Crystal record: ScCo3Al4 (Im-3m)

ScCo3Al4 was built from ScAl (Pm-3m) by replacing 75% of the Sc by Co in an ordered pattern.

How was it computed?
Structure relaxed by r2SCAN in the program VASP. Also run on that structure: PBEsol+SOC (VASP). Relaxed separately: PBEsol (VASP).

Computing times, on virtual CPUs of a shared Intel Xeon server
Method | k-points | One run
r2SCAN (VASP) | 7×7×7 | not given
PBEsol (VASP) | 7×7×7 | not given
PBEsol+SOC (VASP) | 7×7×7 | not given
MS-B86bl (VASP) | 7×7×7 | not given
PBEsol+DMFT (w2dynamics) | 12×12×12 | 6 min on 8 CPUs
One run is the wall time to compute the 8-atom cell from scratch, at fixed geometry with those k-points, plus any analysis of its bands, orbitals and charges, which differs between methods. DMFT's k-points and times are for primitive cells, which can have fewer atoms, and one run covers its bands and all the iterations of its loop.

A machine-learned potential finds that this structure, once disturbed, distorts and gains at least 8 meV per atom. r2SCAN tends to overstate a metal's moments. The density of states is a broadened average over interpolated bands, and can be 20% or more from the value at the Fermi level itself. The spins were started parallel, and another order may lie lower.

What does the calculation predict?
Property | Method and value
Formation energy (eV/atom) | r2SCAN gives −0.171, PBEsol gives −0.236
Spin moment per atom (μB) | r2SCAN gives 0.20, PBEsol gives 0.07, PBEsol+SOC gives 0.08
Volume per atom (Å³) | r2SCAN gives 13.29, PBEsol gives 13.08
Bulk modulus (GPa) | PBEsol gives 140
Density of states within 0.4 eV of E_F (states/eV per atom) | r2SCAN gives 0.65, PBEsol gives 0.90, PBEsol+SOC gives 0.92

It has no band gap in r2SCAN, and the states at the Fermi level are mainly Co d and Sc d. Dynamical mean-field theory (PBEsol+DMFT in w2dynamics; U = 7.3 eV and J = 0.88 eV on Co d) describes the paramagnet at 600 K. Such results depend on U and J. The paramagnet is a Fermi liquid. It has a mass enhancement of 1.4 and no large unscreened d moment.

What is known of its stability?
At 0 K, PBEsol finds it unstable, with imaginary vibration at the zone centre (down to 114i cm⁻¹).

Where are the atoms?
data_ScCo3Al4
_symmetry_space_group_name_H-M 'Im-3m'
_symmetry_Int_Tables_number 229
_cell_length_a 5.969
_cell_length_b 5.969
_cell_length_c 5.969
_cell_angle_alpha 90
_cell_angle_beta 90
_cell_angle_gamma 90
loop_
_atom_site_label
_atom_site_fract_x
_atom_site_fract_y
_atom_site_fract_z
Al1 0.25 0.25 0.25
Co1 0 0 0.5
Sc1 0 0 0